Crystal record: Ni3S (Cmcm)

Ni3S was derived from Pd3S (Cmcm) by replacing Pd by Ni.

Method
Structure relaxed by PBEsol in a DFT program. Relaxed separately: the hybrid HSE06, the machine-learned potential MACE-MPA-0 and r2SCAN.

Computing times, on virtual CPUs of a shared AMD EPYC server
Method | k-points | One run
PBEsol | 9×9×6 | 37 s on 1 CPU
r2SCAN | 9×9×6 | 34 s on 1 CPU
HSE06 | 7×7×5 | 46 s on 4 CPUs
MACE-MPA-0 | n/a | under 1 s on 1 CPU
PBEsol+DMFT (w2dynamics) | 8×8×6 | not given
One run is the wall time to compute the 8-atom cell from scratch, at fixed geometry with those k-points, plus any analysis of its bands, orbitals and charges, which differs between methods. DMFT's k-points and times are for primitive cells, which can have fewer atoms, and one run covers its bands and all the iterations of its loop.

The properties listed below are for a state with no moment on Ni. The formation energy's elemental references include the S8 molecule. HSE06 tends to make a metal's bands too wide and its moments too large, so a GGA is often nearer to measurement. The density of states is a broadened average over interpolated bands, and can be 20% or more from the value at the Fermi level itself.

Structure
The crystal is orthorhombic (Cmcm). Its primitive cell in extended XYZ format, in Å:
8
Lattice="3.3434 -2.5031 0 3.3434 2.5031 0 0 0 5.3732" pbc="T T T"
S 3.343 0.867 1.343
S 3.343 -0.867 4.03
Ni 0 0 0
Ni 0 0 2.687
Ni 4.664 -0.845 1.343
Ni 2.023 0.845 4.03
Ni 4.664 0.845 4.03
Ni 2.023 -0.845 1.343

Properties
Property | PBEsol | HSE06 | MACE-MPA-0 | r2SCAN
Formation energy (eV/atom) | −0.221 | −0.198 | −0.117 | −0.156
Volume per atom (Å³) | 11.24 | 11.67 | 12.15 | 11.65
Bulk modulus (GPa) | 165 | n/a | 118 | 148
Density of states at E_F (states/eV per atom) | 0.93 | 0.30 | n/a | 0.82
Shear modulus (GPa) | 61 | n/a | 43 | 56
Debye temperature from elasticity (K) | 419 | n/a | 356 | 406
Highest phonon at Γ (cm⁻¹) | 444 | 432 | 392 | 431

It has no band gap in PBEsol, and the states at the Fermi level are mainly Ni d. It has none in HSE06 either. Dynamical mean-field theory (PBEsol+DMFT in w2dynamics; U = 8.5 eV and J = 0.93 eV on Ni d; a static U of 3 eV on S p) describes the paramagnet at 600 K. Such results depend on U and J, and some true Mott insulators stay metals. The paramagnet is a Fermi liquid. It has a mass enhancement of 1.7 and no large unscreened d moment.

Stability
At 0 K, PBEsol finds no imaginary vibration at the zone centre, though MACE-MPA-0 finds it unstable, with imaginary vibration in a supercell of 64 atoms (down to 59i cm⁻¹).